Computed properties of Sr4Cl7F (P-43m)

This crystal was modelled from SrF2 (Fm-3m) by replacing 87.5% of the F by Cl in an ordered pattern.

Method
Structure relaxed by PBEsol in the program VASP. Also run on that structure: the hybrid HSE06@PBE (GPAW) and r2SCAN (VASP). Relaxed separately: the machine-learned potential PET-OMAD-S.

Computing times, on virtual CPUs of a shared server
Method | k-points | One run
PBEsol (VASP) | 5×5×5 | not given
r2SCAN (VASP) | 5×5×5 | not given
HSE06@PBE (GPAW) | 3×3×3 | 2.1 min on 4 CPUs
PET-OMAD-S | n/a | under 1 s on 1 CPU
One run is the wall time to compute the 12-atom cell from scratch, at fixed geometry with those k-points, plus any analysis of its bands, orbitals and charges, which differs between methods.

A machine-learned potential finds that this structure, once disturbed, distorts and gains at least 26 meV per atom.

Structure
The crystal is cubic (P-43m). Its primitive cell in extended XYZ format, in Å:
12
Lattice="0 -6.8051 0 0 0 6.8051 -6.8051 0 0" pbc="T T T"
Cl -1.701 -1.701 5.104
Cl -5.104 -1.701 1.701
Cl -5.104 -5.104 5.104
Cl -1.701 -5.104 1.701
Cl -5.104 -5.104 1.701
Cl -1.701 -5.104 5.104
Cl -5.104 -1.701 5.104
F -1.701 -1.701 1.701
Sr -0.066 -0.066 0.066
Sr -3.337 -0.066 3.337
Sr -3.337 -3.337 0.066
Sr -0.066 -3.337 3.337

Sr has 7 Cl at 2.91 to 3.06 and 1 F at 2.83 Å.

Properties
Property | Method and value
Band gap (eV) | PBEsol gives 4.90, HSE06@PBE gives 6.34, r2SCAN gives 5.67
Formation energy (eV/atom) | PBEsol gives −2.670
Volume per atom (Å³) | PBEsol gives 26.26, PET-OMAD-S gives 26.15
Harmonic-mean electron mass (m_e) | PBEsol gives 0.421
Mean electronic permittivity | PBEsol gives 2.95

In PBEsol the gap is direct in this ordered cell; the valence edge is mainly Cl p.

Stability
At 0 K, PBEsol finds it unstable, with imaginary vibration at the zone centre (down to 76i cm⁻¹).